Relaxed structures: Fe3Co2Ni

In Fe3Co2Ni, one Ni atom in 4 was replaced by Cu, Pd or Au. All runs used one cell of 24 atoms, in which the atoms and the lattice relaxed.

Fe3Co2Ni (P4/mmm), spin-polarized, relaxed in PBE (VASP):
{"group": "P4/mmm", "cell": {"a": 2.882, "c": 8.328}, "sites": [["Co", "2h", 0.5, 0.5, 0.3313], ["Fe", "1b", 0, 0, 0.5], ["Fe", "2g", 0, 0, 0.1673], ["Ni", "1c", 0.5, 0.5, 0]]}

Cu substituting for Ni in Fe3Co2Ni (P4/mmm), 1 in 4, spin-polarized, relaxed in PBE (VASP):
{"group": "I4/mmm", "cell": {"a": 5.764, "c": 16.709}, "sites": [["Co", "4e", 0, 0, 0.1661], ["Co", "4e", 0, 0, 0.3343], ["Co", "8g", 0, 0.5, 0.166], ["Cu", "2b", 0, 0, 0.5], ["Fe", "8f", 0.25, 0.25, 0.25], ["Fe", "16m", 0.2485, 0.2485, 0.0843], ["Ni", "2a", 0, 0, 0], ["Ni", "4c", 0, 0.5, 0]]}

Pd substituting for Ni in Fe3Co2Ni (P4/mmm), 1 in 4, spin-polarized, relaxed in PBE (VASP):
{"group": "I4/mmm", "cell": {"a": 5.43, "c": 19.005}, "sites": [["Co", "4e", 0, 0, 0.1732], ["Co", "4e", 0, 0, 0.3287], ["Co", "8g", 0, 0.5, 0.172], ["Fe", "8f", 0.25, 0.25, 0.25], ["Fe", "16m", 0.245, 0.245, 0.0899], ["Ni", "2a", 0, 0, 0], ["Ni", "4c", 0, 0.5, 0], ["Pd", "2b", 0, 0, 0.5]]}

Au substituting for Ni in Fe3Co2Ni (P4/mmm), 1 in 4, spin-polarized, relaxed in PBE (VASP):
{"group": "I4/mmm", "cell": {"a": 5.41, "c": 19.3}, "sites": [["Au", "2b", 0, 0, 0.5], ["Co", "4e", 0, 0, 0.1745], ["Co", "4e", 0, 0, 0.328], ["Co", "8g", 0, 0.5, 0.1729], ["Fe", "8f", 0.25, 0.25, 0.25], ["Fe", "16m", 0.2428, 0.2428, 0.0911], ["Ni", "2a", 0, 0, 0], ["Ni", "4c", 0, 0.5, 0]]}
